Crystal record: PrCo6Ga6 (Immm)

The starting structure is that of TbFe6Ga6 (Immm), with Tb replaced by Pr, and Fe replaced by Co.

Method
VASP relaxed the atoms and the lattice in PBE, with PBE PAW potentials (Co, Ga_d, Pr_3), a 520 eV cutoff, Gaussian smearing of 0.1 eV and 6×6×6 k-points along the computed cell's own vectors. The spins are collinear and spin–orbit coupling is left out, so no moment has an orbital part. An atom's moment is the part within a sphere round it, so the atoms' moments needn't add up to the cell's. In a test, such moments on V to Ni lay typically 0.2 to 0.4 μB from measured ordered moments. In a test, a search of spin orders like the one below ended with antiparallel spins for three in four known antiferromagnets, and with parallel ones for seven in eight ferromagnets.

Computing times, on virtual CPUs of a shared server
Method | k-points | Work | Runs | Total CPU time
PBE (VASP) | 6×6×6 | 1 cell of 13 atoms, relaxed | 6 | 16 h
A total includes any relaxation, mostly from another method's geometry, and further runs for band edges, spin states, other properties or references, whose cells and meshes can differ.

The 4f electrons of Pr are frozen in the core, as in Pr³⁺, so no computed moment includes theirs. By Hund's rules the free ion has 3.2 μB, from spin and orbit together, and a crystal's field can lower that. The PBE formation energy is against the pure elements, each relaxed by the same method, and has no fitted corrections. In a test on known compounds, such values lay typically 0.05 eV per atom from measured enthalpies, and over 0.18 in one case of ten. It doesn't show whether the crystal is stable against other compounds.

Structure
The crystal is orthorhombic (Immm). Its 13-atom cell in fractional coordinates:
a, b, c = 6.515, 6.515, 6.515 Å; α, β, γ = 134.13°, 101.05°, 96.43°
Co 0.758 0.5 0.258
Co 0.242 0.5 0.742
Co 0 0 0.5
Co 0.5 0 0
Co 0 0.5 0
Co 0.5 0.5 0.5
Ga 0.8089 0.3089 0.5
Ga 0.6535 0.6535 0
Ga 0.3465 0.3465 0
Ga 0.3443 0 0.3443
Ga 0.1911 0.6911 0.5
Ga 0.6557 0 0.6557
Pr 0 0 0

Spin moments in μB, without the 4f electrons of Pr, in the same order of atoms:
PBE: 0.80 0.80 0.50 0.50 0.50 0.50 −0.02 −0.02 −0.02 −0.03 −0.02 −0.03 −0.04

Results
Property | Method and value
Net spin moment of the 13-atom cell, without the 4f electrons of Pr | PBE gives 3.33 μB
Formation energy | PBE gives −0.282 eV/atom
Volume | PBE gives 14.05 Å³ per atom

In PBE the state given has parallel spins, and no gap or one of under 0.1 eV. Its spins started with sizes of 2.5 μB on Co. The crystal was first relaxed from a start with parallel spins, and two other patterns of signs were then tried at that geometry. The first state is the one given. The nearest other had antiparallel spins that cancel, and lay within 1 meV per atom of Co of it, above or below. So small a difference leaves the true order open. The relaxation kept the symmetry of the atoms and their starting spins. Any distortions of under 0.02 Å were then averaged out.